Relaxed structures: Fe2O3

In Fe2O3, a fraction x of the Fe atoms was replaced by V. Every composition used one cell of 10 atoms with 4 of these sites, and the atoms and the lattice relaxed.

Fe2O3 (R-3c), spin-polarized, relaxed in BEEF-vdW (VASP):
{"group": "R-3c", "cell": {"a": 4.823, "c": 13.33}, "sites": [["Fe", "12c", 0, 0, 0.1541], ["O", "18e", 0, 0.3124, 0.25]]}

Fe2O3 (R-3c), spin-polarized, relaxed in HSE03 (our DFT code):
{"group": "R-3c", "cell": {"a": 4.805, "c": 13.041}, "sites": [["Fe", "12c", 0, 0, 0.1517], ["O", "18e", 0, 0.305, 0.75]]}

VFe3O6 (R3), spin-polarized, not the ground state, relaxed in PBEsol (our DFT code):
{"group": "R3", "cell": {"a": 4.997, "c": 13.635}, "sites": [["Fe", "3a", 0, 0, 0.1481], ["Fe", "3a", 0, 0, 0.6453], ["Fe", "3a", 0, 0, 0.8509], ["O", "9b", 0.0002, 0.6438, 0.0817], ["O", "9b", 0.0383, 0.3632, 0.9197], ["V", "3a", 0, 0, 0.3515]]}

VFe3O6 (R3), spin-polarized, not the ground state, relaxed in BEEF-vdW (VASP):
{"group": "R3", "cell": {"a": 5.103, "c": 13.885}, "sites": [["Fe", "3a", 0, 0, 0.1465], ["Fe", "3a", 0, 0, 0.6425], ["Fe", "3a", 0, 0, 0.8539], ["O", "9b", 0.0037, 0.6435, 0.0814], ["O", "9b", 0.0398, 0.3639, 0.92], ["V", "3a", 0, 0, 0.3529]]}

VFeO3 (R3c), spin-polarized, relaxed in BEEF-vdW (VASP):
{"group": "R3c", "cell": {"a": 5.087, "c": 13.659}, "sites": [["Fe", "6a", 0, 0, 0.1445], ["O", "18b", 0.0384, 0.3411, 0.9195], ["V", "6a", 0, 0, 0.3469]]}

VFeO3 (R3c), spin-polarized, relaxed in HSE03 (our DFT code):
{"group": "R3c", "cell": {"a": 5.075, "c": 13.759}, "sites": [["Fe", "6a", 0, 0, 0.1425], ["O", "18b", 0.0301, 0.3611, 0.919], ["V", "6a", 0, 0, 0.3504]]}

VFeO3 (R3c), spin-polarized, relaxed in HSE06 (our DFT code):
{"group": "R3c", "cell": {"a": 5.073, "c": 13.753}, "sites": [["Fe", "6a", 0, 0, 0.1425], ["O", "18b", 0.0301, 0.3612, 0.919], ["V", "6a", 0, 0, 0.3504]]}

V3FeO6 (R3), spin-polarized, relaxed in PBEsol (our DFT code) (doubtful):
{"group": "R3", "cell": {"a": 4.81, "c": 14.274}, "sites": [["Fe", "3a", 0, 0, 0.8465], ["O", "9b", 0.0025, 0.3296, 0.7464], ["O", "9b", 0.0124, 0.6915, 0.2515], ["V", "3a", 0, 0, 0.157], ["V", "3a", 0, 0, 0.3446], ["V", "3a", 0, 0, 0.6582]]}

V3FeO6 (R3), spin-polarized, relaxed in BEEF-vdW (VASP):
{"group": "R3", "cell": {"a": 5.038, "c": 13.928}, "sites": [["Fe", "3a", 0, 0, 0.8528], ["O", "9b", 0.0055, 0.3465, 0.4132], ["O", "9b", 0.0199, 0.646, 0.9169], ["V", "3a", 0, 0, 0.1524], ["V", "3a", 0, 0, 0.349], ["V", "3a", 0, 0, 0.6556]]}

V3FeO6 (R3), spin-polarized, relaxed in HSE03 (our DFT code):
{"group": "R3", "cell": {"a": 5.055, "c": 13.792}, "sites": [["Fe", "3a", 0, 0, 0.8565], ["O", "9b", 0.0001, 0.6971, 0.2491], ["O", "9b", 0.0014, 0.3053, 0.7488], ["V", "3a", 0, 0, 0.1471], ["V", "3a", 0, 0, 0.3514], ["V", "3a", 0, 0, 0.6515]]}

V3FeO6 (R3), spin-polarized, relaxed in HSE06 (our DFT code):
{"group": "R3", "cell": {"a": 5.054, "c": 13.785}, "sites": [["Fe", "3a", 0, 0, 0.1436], ["O", "9b", 0.0295, 0.3614, 0.9179], ["O", "9b", 0.0305, 0.6667, 0.4176], ["V", "3a", 0, 0, 0.3486], ["V", "3a", 0, 0, 0.6486], ["V", "3a", 0, 0, 0.8529]]}

V2O3 (R-3c), spin-polarized, relaxed in HSE03 (our DFT code):
{"group": "R-3c", "cell": {"a": 5.032, "c": 13.838}, "sites": [["O", "18e", 0, 0.3038, 0.75], ["V", "12c", 0, 0, 0.1491]]}
